InBNSb (P3m1)

This crystal was derived from InGaNAs (P3m1; itself made from InN by substitution) by replacing As by Sb, then replacing Ga by B.

Method
Structure relaxed by PBEsol in our DFT code. Relaxed separately: the machine-learned potential PET-OMat-S.

Computing times, on virtual CPUs of a shared Intel Xeon (Granite Rapids) server
Method | k-points | One run
PBEsol (our DFT code) | 12×12×6 | 58 s on 1 CPU
r2SCAN+rVV10 (VASP) | 12×12×6 | not given
PET-OMat-S | n/a | under 1 s on 1 CPU
One run is the wall time to compute the 4-atom cell from scratch, at fixed geometry with those k-points, plus any analysis of its bands, orbitals and charges, which differs between methods.

The density of states is a broadened average over interpolated bands, and can be 20% or more from the value at the Fermi level itself.

Structure
The crystal is trigonal (P3m1). Its primitive cell in POSCAR format:
InBNSb
1.0
3.5935 0 0
-1.7967 3.112 0
0 0 6.1103
N B Sb In
1 1 1 1
Direct
0.6667 0.3333 0.3222
0.6667 0.3333 0.0726
0 0 0.9132
0 0 0.452

Properties
Property | Method and value
Formation energy (eV/atom) | PBEsol gives 0.128, PET-OMat-S gives 0.146
Volume per atom (Å³) | PBEsol gives 17.08, PET-OMat-S gives 17.81
Bulk modulus (GPa) | PET-OMat-S gives 81
Density of states at E_F (states/eV per atom) | PBEsol gives 0.14
Shear modulus (GPa) | PET-OMat-S gives 40
Debye temperature from elasticity (K) | PET-OMat-S gives 327
Highest phonon at Γ (cm⁻¹) | PBEsol gives 852, PET-OMat-S gives 812

It has no band gap in PBEsol, and the states at the Fermi level are mainly Sb p, B p and N p.

Stability
At 0 K, PBEsol finds no imaginary vibration at the zone centre. In PBEsol it is unstable against its elements.